Relaxed structures: MgCdTe2

In MgCdTe2, a fraction x of the Te atoms was replaced by S. Every composition used one cell of 8 atoms with 4 of these sites, and the atoms and the lattice relaxed.

MgCdTe2 (Cm), relaxed in r2SCAN (VASP):
{"group": "Cm", "cell": {"a": 15.267, "b": 4.613, "c": 7.953, "beta": 100.15}, "sites": [["Cd", "2a", 0.0011, 0.5, 0.5004], ["Cd", "2a", 0.2501, 0.5, 0.2469], ["Mg", "2a", 0.2508, 0, 0.7511], ["Mg", "2a", 0.4998, 0.5, 0.9997], ["Te", "2a", 0.0608, 0.5, 0.1819], ["Te", "2a", 0.0651, 0, 0.6926], ["Te", "2a", 0.312, 0, 0.4401], ["Te", "2a", 0.3139, 0.5, 0.9319]]}

MgCdTe2 (Cm), relaxed in PBEsol (VASP):
{"group": "Cm", "cell": {"a": 15.168, "b": 4.586, "c": 7.898, "beta": 100.17}, "sites": [["Cd", "2a", 0.0009, 0.5, 0.5], ["Cd", "2a", 0.2504, 0.5, 0.2479], ["Mg", "2a", 0, 0, 0.0002], ["Mg", "2a", 0.2505, 0, 0.7505], ["Te", "2a", 0.0618, 0.5, 0.1838], ["Te", "2a", 0.0641, 0, 0.6904], ["Te", "2a", 0.3125, 0, 0.4386], ["Te", "2a", 0.3134, 0.5, 0.9334]]}

MgCdTe2 (Cm), relaxed in SOGGA (VASP):
{"group": "Cm", "cell": {"a": 15.12, "b": 4.572, "c": 7.874, "beta": 100.17}, "sites": [["Cd", "2a", 0.0008, 0.5, 0.4999], ["Cd", "2a", 0.2504, 0.5, 0.2481], ["Mg", "2a", 0.0001, 0, 0.0002], ["Mg", "2a", 0.2505, 0, 0.7504], ["Te", "2a", 0.062, 0.5, 0.1842], ["Te", "2a", 0.0639, 0, 0.6898], ["Te", "2a", 0.3126, 0, 0.4383], ["Te", "2a", 0.3133, 0.5, 0.9338]]}

Mg2Cd2Te3S (Cm), relaxed in r2SCAN (VASP):
{"group": "Cm", "cell": {"a": 14.803, "b": 4.493, "c": 7.71, "beta": 100.41}, "sites": [["Cd", "2a", 0.0093, 0.5, 0.5232], ["Cd", "2a", 0.2555, 0.5, 0.2472], ["Mg", "2a", 0.0047, 0, 0.9738], ["Mg", "2a", 0.2315, 0, 0.7487], ["S", "2a", 0.0638, 0, 0.6937], ["Te", "2a", 0.0609, 0.5, 0.1833], ["Te", "2a", 0.3122, 0.5, 0.9209], ["Te", "2a", 0.3157, 0, 0.4539]]}

Mg2Cd2Te3S (Cm), relaxed in PBEsol (VASP):
{"group": "Cm", "cell": {"a": 14.745, "b": 4.46, "c": 7.651, "beta": 100.54}, "sites": [["Cd", "2a", 0.0089, 0.5, 0.5227], ["Cd", "2a", 0.2558, 0.5, 0.248], ["Mg", "2a", 0.0051, 0, 0.9738], ["Mg", "2a", 0.2307, 0, 0.7483], ["S", "2a", 0.0624, 0, 0.6903], ["Te", "2a", 0.0622, 0.5, 0.1857], ["Te", "2a", 0.3124, 0.5, 0.9222], ["Te", "2a", 0.3162, 0, 0.4538]]}

Mg2Cd2Te3S (Cm), relaxed in SOGGA (VASP):
{"group": "Cm", "cell": {"a": 14.705, "b": 4.445, "c": 7.625, "beta": 100.57}, "sites": [["Cd", "2a", 0.009, 0.5, 0.523], ["Cd", "2a", 0.2559, 0.5, 0.2482], ["Mg", "2a", 0.0052, 0, 0.9736], ["Mg", "2a", 0.2303, 0, 0.7481], ["S", "2a", 0.0619, 0, 0.6893], ["Te", "2a", 0.0624, 0.5, 0.1862], ["Te", "2a", 0.3124, 0.5, 0.9224], ["Te", "2a", 0.3164, 0, 0.454]]}

MgCdTeS (Cm), relaxed in r2SCAN (VASP):
{"group": "Cm", "cell": {"a": 14.441, "b": 4.354, "c": 7.476, "beta": 100.58}, "sites": [["Cd", "2a", 0.2419, 0.5, 0.2627], ["Cd", "2a", 0.4869, 0, 0.4759], ["Mg", "2a", 0.015, 0, 0.0329], ["Mg", "2a", 0.2591, 0, 0.7261], ["S", "2a", 0.061, 0.5, 0.1856], ["S", "2a", 0.3057, 0, 0.4301], ["Te", "2a", 0.064, 0, 0.6879], ["Te", "2a", 0.32, 0.5, 0.9435]]}

MgCdTeS (Cm), relaxed in PBEsol (VASP):
{"group": "Cm", "cell": {"a": 14.309, "b": 4.333, "c": 7.446, "beta": 100.51}, "sites": [["Cd", "2a", 0.2421, 0.5, 0.2626], ["Cd", "2a", 0.487, 0, 0.4768], ["Mg", "2a", 0.0155, 0, 0.035], ["Mg", "2a", 0.2593, 0, 0.724], ["S", "2a", 0.0615, 0.5, 0.1888], ["S", "2a", 0.306, 0, 0.4264], ["Te", "2a", 0.0629, 0, 0.6875], ["Te", "2a", 0.3193, 0.5, 0.9438]]}

MgCdTeS (Cm), relaxed in SOGGA (VASP):
{"group": "Cm", "cell": {"a": 14.261, "b": 4.322, "c": 7.421, "beta": 100.57}, "sites": [["Cd", "2a", 0.2419, 0.5, 0.2635], ["Cd", "2a", 0.4868, 0, 0.476], ["Mg", "2a", 0.0158, 0, 0.035], ["Mg", "2a", 0.2596, 0, 0.724], ["S", "2a", 0.0616, 0.5, 0.189], ["S", "2a", 0.306, 0, 0.4257], ["Te", "2a", 0.0627, 0, 0.6868], ["Te", "2a", 0.3192, 0.5, 0.9448]]}

MgCdTeS (Cm), relaxed in vdW-DF-cx (SIESTA):
{"group": "Cm", "cell": {"a": 14.431, "b": 4.377, "c": 7.5, "beta": 100.65}, "sites": [["Cd", "2a", 0.2418, 0.5, 0.2664], ["Cd", "2a", 0.4866, 0, 0.4734], ["Mg", "2a", 0.0158, 0, 0.0321], ["Mg", "2a", 0.2597, 0, 0.7269], ["S", "2a", 0.0618, 0.5, 0.1874], ["S", "2a", 0.306, 0, 0.4274], ["Te", "2a", 0.0628, 0, 0.6844], ["Te", "2a", 0.3192, 0.5, 0.947]]}

Mg2Cd2TeS3 (Cm), relaxed in r2SCAN (VASP):
{"group": "Cm", "cell": {"a": 14.005, "b": 4.221, "c": 7.251, "beta": 100.0}, "sites": [["Cd", "2a", 0.2472, 0.5, 0.263], ["Cd", "2a", 0.4961, 0, 0.5021], ["Mg", "2a", 0.0193, 0, 0.0084], ["Mg", "2a", 0.2384, 0, 0.7216], ["S", "2a", 0.0617, 0.5, 0.1879], ["S", "2a", 0.0621, 0, 0.6892], ["S", "2a", 0.3104, 0, 0.4422], ["Te", "2a", 0.3185, 0.5, 0.9304]]}

Mg2Cd2TeS3 (Cm), relaxed in PBEsol (VASP):
{"group": "Cm", "cell": {"a": 13.92, "b": 4.197, "c": 7.215, "beta": 100.1}, "sites": [["Cd", "2a", 0.2474, 0.5, 0.2629], ["Cd", "2a", 0.496, 0, 0.5026], ["Mg", "2a", 0.0202, 0, 0.0099], ["Mg", "2a", 0.2377, 0, 0.7194], ["S", "2a", 0.0605, 0, 0.6876], ["S", "2a", 0.0623, 0.5, 0.1915], ["S", "2a", 0.3109, 0, 0.4398], ["Te", "2a", 0.3185, 0.5, 0.931]]}

Mg2Cd2TeS3 (Cm), relaxed in SOGGA (VASP):
{"group": "Cm", "cell": {"a": 13.88, "b": 4.185, "c": 7.192, "beta": 100.13}, "sites": [["Cd", "2a", 0.2473, 0.5, 0.2633], ["Cd", "2a", 0.4959, 0, 0.5027], ["Mg", "2a", 0.0207, 0, 0.0102], ["Mg", "2a", 0.2375, 0, 0.7189], ["S", "2a", 0.0601, 0, 0.687], ["S", "2a", 0.0624, 0.5, 0.1922], ["S", "2a", 0.3111, 0, 0.4392], ["Te", "2a", 0.3186, 0.5, 0.9313]]}

MgCdS2 (Cm), relaxed in r2SCAN (VASP):
{"group": "Cm", "cell": {"a": 13.523, "b": 4.084, "c": 7.047, "beta": 100.17}, "sites": [["Cd", "2a", 0.0021, 0.5, 0.5032], ["Cd", "2a", 0.2487, 0.5, 0.2432], ["Mg", "2a", 0.2522, 0, 0.7527], ["Mg", "2a", 0.499, 0.5, 0.9984], ["S", "2a", 0.057, 0.5, 0.1757], ["S", "2a", 0.0688, 0, 0.7009], ["S", "2a", 0.3107, 0, 0.4444], ["S", "2a", 0.3152, 0.5, 0.9264]]}

MgCdS2 (Cm), relaxed in SOGGA (VASP):
{"group": "Cm", "cell": {"a": 13.432, "b": 4.062, "c": 6.979, "beta": 100.29}, "sites": [["Cd", "2a", 0.0017, 0.5, 0.5031], ["Cd", "2a", 0.2491, 0.5, 0.2439], ["Mg", "2a", 0.2517, 0, 0.7518], ["Mg", "2a", 0.4993, 0.5, 0.9997], ["S", "2a", 0.0584, 0.5, 0.1785], ["S", "2a", 0.0675, 0, 0.6982], ["S", "2a", 0.3113, 0, 0.4419], ["S", "2a", 0.3147, 0.5, 0.9278]]}

MgCdS2 (Cm), relaxed in vdW-DF-cx (SIESTA):
{"group": "Cm", "cell": {"a": 13.592, "b": 4.11, "c": 7.065, "beta": 100.24}, "sites": [["Cd", "2a", 0.0015, 0.5, 0.5026], ["Cd", "2a", 0.2496, 0.5, 0.2441], ["Mg", "2a", 0.2511, 0, 0.7514], ["Mg", "2a", 0.4995, 0.5, 0.0005], ["S", "2a", 0.0589, 0.5, 0.179], ["S", "2a", 0.0669, 0, 0.6979], ["S", "2a", 0.3113, 0, 0.4417], ["S", "2a", 0.3147, 0.5, 0.9276]]}
